Bi2Sb2TeSe5 (Pm)

This crystal was derived from BiSbTe3 (R3m; itself made from Sb2Te3 by substitution) by replacing 83.3% of the Te by Se in an ordered pattern.

Method
PBE+D3(BJ): plane-wave DFT (VASP), gave the structure
PET-OMAD-S+D3(BJ): machine-learned potential, relaxed for itself

Computing times, on virtual CPUs of a shared server
Method | k-points | One run
PBE+D3(BJ) (VASP) | 6×3×3 | 3.2 min on 1 CPU
PET-OMAD-S+D3(BJ) | n/a | under 1 s on 1 CPU
One run is the wall time to compute the 10-atom cell from scratch, at fixed geometry with those k-points, plus any analysis of its bands, orbitals and charges, which differs between methods.

Spin-orbit coupling is left out of the properties listed below, though the crystal holds Bi and Te.

Properties
Band gap (eV): PBE+D3(BJ) gives 0.11
Formation energy (eV/atom): PBE+D3(BJ) gives −0.314, PET-OMAD-S+D3(BJ) gives −0.299
Volume per atom (Å³): PBE+D3(BJ) gives 28.14, PET-OMAD-S+D3(BJ) gives 26.54
Bulk modulus (GPa): PET-OMAD-S+D3(BJ) gives 47

The PBE+D3(BJ) gap is so narrow that the bands may be crossed or inverted.

Stability
At 0 K, PET-OMAD-S+D3(BJ) finds no imaginary vibration in a supercell of 80 atoms. Its PBE+D3(BJ) energy of mixing from BiSbTe3 and BiSbSe3 in the R3m structure is −7 meV/atom.

Structure
data_Bi2Sb2TeSe5
_symmetry_space_group_name_H-M 'Pm'
_symmetry_Int_Tables_number 6
_cell_length_a 7.146
_cell_length_b 4.127
_cell_length_c 9.834
_cell_angle_alpha 90
_cell_angle_beta 103.94
_cell_angle_gamma 90
loop_
_atom_site_label
_atom_site_fract_x
_atom_site_fract_y
_atom_site_fract_z
Sb1 0.608 0 0.8066
Sb2 0.0957 0.5 0.8052
Se1 0.2916 0.5 0.3632
Se2 0.7838 0 0.3663
Se3 0.7178 0.5 0.646
Te1 0.2066 0 0.6225
Se4 0.9978 0 0.0009
Se5 0.5007 0.5 0.9945
Bi1 0.3995 0 0.195
Bi2 0.8983 0.5 0.1996

Bi has 6 Se at 2.85 to 3.06 Å.